Computed properties of CoAu2Ni3Si6 (P4mm)

CoAu2Ni3Si6 was derived from CoPt2Ni3Si6 (Pmm2; itself made from NiSi by substitution) by replacing Pt by Au.

r2SCAN: meta-GGA DFT (VASP), gave the structure
HSE06: hybrid DFT (VASP), at the r2SCAN geometry
PBEsol: plane-wave DFT (VASP), relaxed for itself
MACE-MPA-0: machine-learned potential, relaxed for itself

Computing times, on virtual CPUs of a shared Intel Xeon server
Method | k-points | One run
r2SCAN (VASP) | 10×10×2 | not given
r2SCAN (GPAW) | 10×10×2 | 6.1 min on 8 CPUs
PBEsol (VASP) | 10×10×2 | not given
TPSS (VASP) | 10×10×2 | not given
HSE06 (VASP) | 10×10×2 | not given
M06-SX (VASP) | 10×10×2 | not given
MACE-MPA-0 | n/a | under 1 s on 1 CPU
One run is the wall time to compute the 12-atom cell from scratch, at fixed geometry with those k-points, plus any analysis of its bands, orbitals and charges, which differs between methods. HSE06 (VASP) takes its exact exchange from every second k-point along each axis. M06-SX (VASP) takes its exact exchange from every second k-point along each axis.

The cell's proportions changed by 26% as it relaxed. A machine-learned potential finds that this structure, once disturbed, distorts and gains at least 38 meV per atom. The properties listed below are for a state with no moment on Co or Ni. HSE06 tends to make a metal's bands too wide and its moments too large, so a GGA is often nearer to measurement. The density of states is a broadened average over interpolated bands, and can be 20% or more from the value at the Fermi level itself.

The crystal is tetragonal (P4mm). Its primitive cell in extended XYZ format, in Å:
12
Lattice="2.1474 0 2.1474 2.1474 0 -2.1474 0 16.959 0" pbc="T T T"
Si 0 0.32 0
Si 2.147 4.779 0
Si 0 6.534 0
Si 2.147 10.988 0
Si 0 12.5 0
Si 2.147 15.794 0
Co 2.147 1.116 0
Ni 0 10.16 0
Ni 0 14.863 0
Ni 2.147 13.375 0
Au 0 3.004 0
Au 2.147 8.323 0

At 0 K, MACE-MPA-0 finds it unstable against strain.

Property | r2SCAN | HSE06 | PBEsol | MACE-MPA-0
Formation energy (eV/atom) | −0.079 | n/a | −0.258 | −0.186
Volume per atom (Å³) | 13.03 | n/a | 12.91 | 13.03
Density of states within 0.4 eV of E_F (states/eV per atom) | 0.33 | 0.23 | 0.36 | n/a

It has no band gap in r2SCAN. It has none in HSE06 or M06-SX either. VdW-DF2 in the program VASP disagrees on the volume per atom, giving 14.92 Å³.